Relaxed structures: In3Ga2Sb5

In In3Ga2Sb5, one Ga atom in 6 was replaced by Al, Si or Ge. All runs used one cell of 30 atoms, in which the atoms and the lattice relaxed.

In3Ga2Sb5 (Cm), relaxed in r2SCAN:
{"group": "Cm", "cell": {"a": 7.809, "b": 22.624, "c": 4.508, "beta": 125.21}, "sites": [["Ga", "4b", 0.0036, 0.2967, 0.0036], ["In", "2a", 0.4971, 0, 0.9971], ["In", "4b", 0.4998, 0.3943, 0.9998], ["Sb", "2a", 0.2355, 0, 0.2356], ["Sb", "4b", 0.2358, 0.3944, 0.2359], ["Sb", "4b", 0.2695, 0.2055, 0.2694]]}

In3Ga2Sb5 (Cm), relaxed in PBEsol:
{"group": "Cm", "cell": {"a": 7.777, "b": 22.529, "c": 4.481, "beta": 125.13}, "sites": [["Ga", "4b", 0.497, 0.2032, 0.997], ["In", "2a", 0.0018, 0.5, 0.0019], ["In", "4b", 0.4996, 0.3943, 0.9996], ["Sb", "2a", 0.2646, 0.5, 0.7644], ["Sb", "4b", 0.2309, 0.2945, 0.731], ["Sb", "4b", 0.2643, 0.1056, 0.7642]]}

In3Ga2Sb5 (Cm), relaxed in HSE06:
{"group": "Cm", "cell": {"a": 7.805, "b": 22.614, "c": 4.504, "beta": 125.21}, "sites": [["Ga", "4b", 0.0034, 0.2969, 0.0033], ["In", "2a", 0.4974, 0, 0.9974], ["In", "4b", 0.4998, 0.3946, 0.9998], ["Sb", "2a", 0.2365, 0, 0.2366], ["Sb", "4b", 0.2365, 0.3946, 0.2366], ["Sb", "4b", 0.2684, 0.2053, 0.2683]]}

Al substituting for Ga in In3Ga2Sb5 (Cm), 1 in 6, relaxed in r2SCAN:
30
Lattice="-4.5119 0.0006 -6.3835 -9.0175 -0.0006 6.3791 -2.2559 11.314 -3.1928" pbc="T T T"
In -4.513 2.389 -6.383
Ga -4.513 6.72 -6.359
Sb -4.514 0 -4.878
Sb -9.021 8.925 -4.879
Sb -4.514 8.928 -4.877
Sb -9.011 4.653 -4.669
Sb -4.511 4.652 -4.665
In -6.767 0 -3.208
Al -11.276 4.594 -3.176
Ga -6.761 4.6 -3.172
Ga -2.261 4.6 -3.17
In -11.274 8.923 -3.195
In -6.766 8.924 -3.193
Sb -11.276 2.378 -1.688
Sb -6.765 2.391 -1.687
Sb -2.254 2.389 -1.689
Sb -11.277 6.667 -1.471
Sb -6.766 6.663 -1.473
Sb -2.254 6.666 -1.475
In -9.022 2.389 -0.005
In -4.506 2.392 -0.006
Ga -9.023 6.717 0.018
Ga -4.506 6.716 0.017
In -9.019 11.306 -0.022
Sb -9.017 0 1.502
Sb -4.508 0.002 1.503
Sb -9.016 8.923 1.504
Sb -9.03 4.651 1.712
In -11.274 0 3.167
In -11.273 8.924 3.183

Al substituting for Ga in In3Ga2Sb5 (Cm), 1 in 6, relaxed in PBEsol:
30
Lattice="-4.486 0.0006 -6.3661 -8.9634 -0.0006 6.36 -2.243 11.2665 -3.184" pbc="T T T"
In -4.488 2.381 -6.362
Ga -4.488 6.693 -6.345
Sb -4.488 0 -4.866
Sb -8.967 8.887 -4.868
Sb -4.489 8.892 -4.864
Sb -8.956 4.634 -4.661
Sb -4.486 4.633 -4.655
In -6.727 0 -3.193
Al -11.21 4.575 -3.172
Ga -6.721 4.58 -3.167
Ga -2.249 4.58 -3.164
In -11.207 8.885 -3.184
In -6.727 8.886 -3.18
In -2.244 8.887 -3.184
Sb -11.209 2.366 -1.684
Sb -6.724 2.38 -1.683
Sb -2.24 2.378 -1.685
Sb -11.211 6.641 -1.469
Sb -6.726 6.635 -1.472
Sb -2.241 6.638 -1.474
In -8.967 2.379 -0.002
In -4.48 2.382 -0.002
Ga -8.969 6.689 0.013
Ga -4.479 6.689 0.012
In -8.965 11.258 -0.017
Sb -8.963 -0.001 1.495
Sb -4.48 0.002 1.498
Sb -8.962 8.885 1.498
Sb -8.979 4.632 1.702
In -11.207 -0.001 3.163

Al substituting for Ga in In3Ga2Sb5 (Cm), 1 in 6, relaxed in HSE06:
30
Lattice="-4.5097 0.0004 -6.3811 -9.0137 -0.0004 6.3771 -2.2549 11.307 -3.1913" pbc="T T T"
In -4.511 2.382 -6.382
Ga -4.511 6.718 -6.359
Sb -4.51 0 -4.872
Sb -9.016 8.923 -4.873
Sb -4.511 8.926 -4.871
Sb -9.01 4.645 -4.672
Sb -4.509 4.644 -4.67
In -6.763 0 -3.206
Al -11.271 4.59 -3.175
Ga -6.759 4.594 -3.172
Ga -2.258 4.594 -3.171
In -11.27 8.923 -3.194
In -6.763 8.925 -3.192
Sb -11.271 2.376 -1.684
Sb -6.762 2.384 -1.682
Sb -2.254 2.383 -1.683
Sb -11.272 6.666 -1.478
Sb -6.762 6.665 -1.479
Sb -2.254 6.666 -1.48
In -9.018 2.382 -0.004
In -4.506 2.384 -0.004
Ga -9.018 6.716 0.017
Ga -4.505 6.714 0.017
In -9.015 11.302 -0.019
Sb -9.013 0 1.507
Sb -4.506 0.002 1.508
Sb -9.013 8.922 1.507
Sb -9.023 4.643 1.707
In -11.269 0 3.169
In -11.269 8.924 3.183

Si substituting for Ga in In3Ga2Sb5 (Cm), 1 in 6, relaxed in r2SCAN:
30
Lattice="-4.5748 0.0034 -6.3856 -9.0654 -0.0028 6.326 -2.2878 11.3101 -3.1986" pbc="T T T"
In -4.595 2.418 -6.405
Ga -4.59 6.687 -6.382
Sb -4.55 0.015 -4.904
Sb -9.102 8.936 -4.898
Sb -4.553 8.908 -4.904
Sb -4.564 4.65 -4.665
Sb -9.116 4.654 -4.643
In -11.4 8.909 -3.273
In -6.822 0.005 -3.245
In -2.304 0.003 -3.209
Si -11.377 4.6 -3.226
Ga -6.819 4.594 -3.185
Ga -2.312 4.594 -3.169
In -6.827 8.91 -3.231
In -2.305 8.908 -3.196
Sb -11.392 11.304 -1.75
Sb -11.357 2.438 -1.741
Sb -6.814 2.386 -1.705
Sb -2.297 2.391 -1.675
Sb -6.809 11.299 -1.712
Sb -11.353 6.621 -1.538
Sb -2.294 6.649 -1.464
Sb -6.808 6.658 -1.497
In -9.075 2.404 -0.039
In -4.569 2.384 -0.002
Ga -9.061 6.707 -0.018
Ga -4.564 6.721 0.02
Sb -9.105 8.937 1.447
Sb -9.078 4.654 1.717
In -6.822 0.017 3.096

Si substituting for Ga in In3Ga2Sb5 (Cm), 1 in 6, relaxed in PBEsol:
30
Lattice="-4.5507 0.0023 -6.3674 -8.988 -0.0024 6.2866 -2.2753 11.2651 -3.1879" pbc="T T T"
In -4.578 2.41 -6.378
Ga -4.569 6.66 -6.363
Sb -4.516 0.014 -4.897
Sb -9.039 8.904 -4.897
Sb -4.521 8.872 -4.894
Sb -4.531 4.633 -4.652
Sb -9.059 4.635 -4.646
In -11.323 8.871 -3.277
In -6.777 0.003 -3.247
In -2.298 0.003 -3.191
Si -11.297 4.578 -3.223
Ga -6.779 4.575 -3.18
In -6.784 8.875 -3.232
In -2.301 8.87 -3.177
Ga -2.298 4.574 -3.15
Sb -11.312 11.257 -1.76
Sb -11.275 2.421 -1.747
Sb -6.762 2.371 -1.717
Sb -2.281 2.379 -1.669
Sb -6.756 11.252 -1.722
Sb -11.269 6.596 -1.545
Sb -6.755 6.636 -1.509
Sb -2.277 6.622 -1.458
In -9.003 2.392 -0.052
In -4.544 2.374 -0.007
Ga -8.988 6.686 -0.034
Ga -4.536 6.698 0.011
Sb -9.039 8.906 1.43
Sb -8.997 4.636 1.695
In -6.767 0.017 3.072

Ge substituting for Ga in In3Ga2Sb5 (Cm), 1 in 6, relaxed in r2SCAN:
30
Lattice="-4.5739 0.003 -6.4009 -9.0717 -0.0011 6.3466 -2.2885 11.3238 -3.2047" pbc="T T T"
In -4.597 2.406 -6.413
Ga -4.59 6.712 -6.388
Sb -4.563 0.01 -4.903
Sb -9.103 8.94 -4.901
Sb -4.566 8.928 -4.904
Sb -9.046 4.658 -4.691
Sb -4.572 4.656 -4.683
In -11.399 8.93 -3.269
In -6.83 0.003 -3.234
Ge -11.383 4.604 -3.248
Ga -6.807 4.603 -3.181
Ga -2.331 4.603 -3.177
In -6.834 8.928 -3.22
In -2.302 8.931 -3.212
Sb -11.366 2.387 -1.715
Sb -6.816 2.392 -1.698
Sb -2.287 2.389 -1.695
Sb -11.387 11.317 -1.742
Sb -6.813 11.32 -1.705
Sb -11.364 6.678 -1.507
Sb -6.814 6.669 -1.488
Sb -2.286 6.67 -1.482
In -13.66 11.321 -0.085
In -9.087 2.394 -0.036
In -4.551 2.382 -0.013
Ga -9.082 6.724 -0.015
Ga -4.548 6.733 0.012
Sb -9.102 8.943 1.462
Sb -9.157 4.658 1.679
In -6.822 0 3.116

Ge substituting for Ga in In3Ga2Sb5 (Cm), 1 in 6, relaxed in PBEsol:
30
Lattice="-4.5533 0.0033 -6.3701 -9.0243 -0.0018 6.3114 -2.2779 11.2618 -3.19" pbc="T T T"
In -4.577 2.396 -6.383
Ga -4.57 6.675 -6.362
Sb -4.541 0.011 -4.881
Sb -9.059 8.893 -4.879
Sb -4.543 8.88 -4.881
Sb -9.005 4.633 -4.671
Sb -4.55 4.631 -4.661
In -11.345 8.877 -3.257
In -6.797 0.002 -3.22
Ge -11.328 4.578 -3.237
Ga -6.775 4.577 -3.171
Ga -2.322 4.577 -3.164
In -6.801 8.88 -3.208
In -2.294 8.879 -3.195
Sb -11.308 2.372 -1.706
Sb -6.781 2.377 -1.693
Sb -2.277 2.374 -1.686
Sb -11.331 11.254 -1.739
Sb -6.778 11.257 -1.699
Sb -11.305 6.64 -1.502
Sb -6.779 6.634 -1.485
Sb -2.275 6.633 -1.474
In -13.593 11.258 -0.09
In -9.039 2.382 -0.038
In -4.53 2.369 -0.013
Ga -9.033 6.688 -0.021
Ga -4.527 6.697 0.007
Sb -9.058 8.897 1.452
Sb -9.106 4.633 1.672
In -6.788 0.001 3.098

Ge substituting for Ga in In3Ga2Sb5 (Cm), 1 in 6, relaxed in HSE06:
30
Lattice="-4.5515 0.0028 -6.3821 -9.0945 -0.002 6.376 -2.2764 11.309 -3.1956" pbc="T T T"
In -4.569 2.394 -6.39
Ga -4.57 6.711 -6.366
Sb -4.549 0.007 -4.875
Sb -9.089 8.93 -4.861
Sb -4.552 8.924 -4.877
Sb -9.035 4.646 -4.666
Sb -4.558 4.644 -4.673
In -6.811 0.001 -3.205
Ge -11.378 4.593 -3.214
Ga -6.79 4.592 -3.161
Ga -2.318 4.593 -3.17
In -11.38 8.926 -3.225
In -6.815 8.927 -3.193
In -2.282 8.927 -3.203
Sb -11.374 2.377 -1.671
Sb -6.811 2.384 -1.668
Sb -2.279 2.378 -1.685
Sb -11.383 11.305 -1.693
Sb -11.377 6.674 -1.475
Sb -6.812 6.666 -1.471
Sb -2.282 6.67 -1.482
In -9.101 11.307 -0.052
In -9.083 2.383 -0.008
In -4.537 2.375 -0.001
Ga -9.082 6.715 0.013
Ga -4.54 6.726 0.023
In -13.652 11.305 -0.036
Sb -4.533 0.001 1.523
Sb -9.109 8.93 1.499
Sb -9.177 4.643 1.703
